W2Mo2Ge3Si5 (Pm)

The starting structure is that of WSi2 (I4/mmm), with 1/2 of the W replaced by Mo and 3/8 of the Si replaced by Ge in one ordered arrangement.

Method
Structure relaxed by PBEsol in the program GPAW. Relaxed separately: the machine-learned potential MACE-MPA-0.

Computing times, on virtual CPUs of a shared server
Method | k-points | One run
PBEsol (GPAW) | 7×7×4 | 2.3 min on 4 CPUs
MACE-MPA-0 | n/a | under 1 s on 1 CPU
One run is the wall time to compute the 12-atom cell from scratch, at fixed geometry with those k-points, plus any analysis of its bands, orbitals and charges, which differs between methods.

The density of states is a broadened average over interpolated bands, and can be 20% or more from the value at the Fermi level itself. The k-mesh alone can make changes of about 3% in the density of states, so its trend here is hardly resolved. A review of the runs doubts the density of states, as the average over energy may be far from the value at the Fermi level itself, and can even change the other way.

Structure
Monoclinic, Pm (No. 6), with a = 4.592 Å, b = 4.584 Å, c = 7.944 Å, β = 90.1°
Si 1a (0.497, 0, 0.163), 1a (0.503, 0, 0.836), 1b (0.259, 1/2, 0.586), 1b (0.246, 1/2, 0.918), 1b (0.753, 1/2, 0.078)
Ge 1a (0.003, 0, 0.328), 1a (0.997, 0, 0.671), 1b (0.747, 1/2, 0.418)
Mo 1a (0.000, 0, 0.000), 1b (0.745, 1/2, 0.754)
W 1a (0.495, 0, 0.502), 1b (0.256, 1/2, 0.245)

Stability
At 0 K, MACE-MPA-0 finds no imaginary vibration in a supercell of 48 atoms.

Properties
Method | Formation energy (eV/atom) | Volume per atom (Å³) | Bulk modulus (GPa) | Density of states within 0.4 eV of E_F (states/eV per atom)
PBEsol | −0.357 | 13.94 | n/a | 0.17
MACE-MPA-0 | −0.268 | 14.21 | 226 | n/a

It has no band gap in PBEsol, and the states at the Fermi level are mainly Mo d and W d.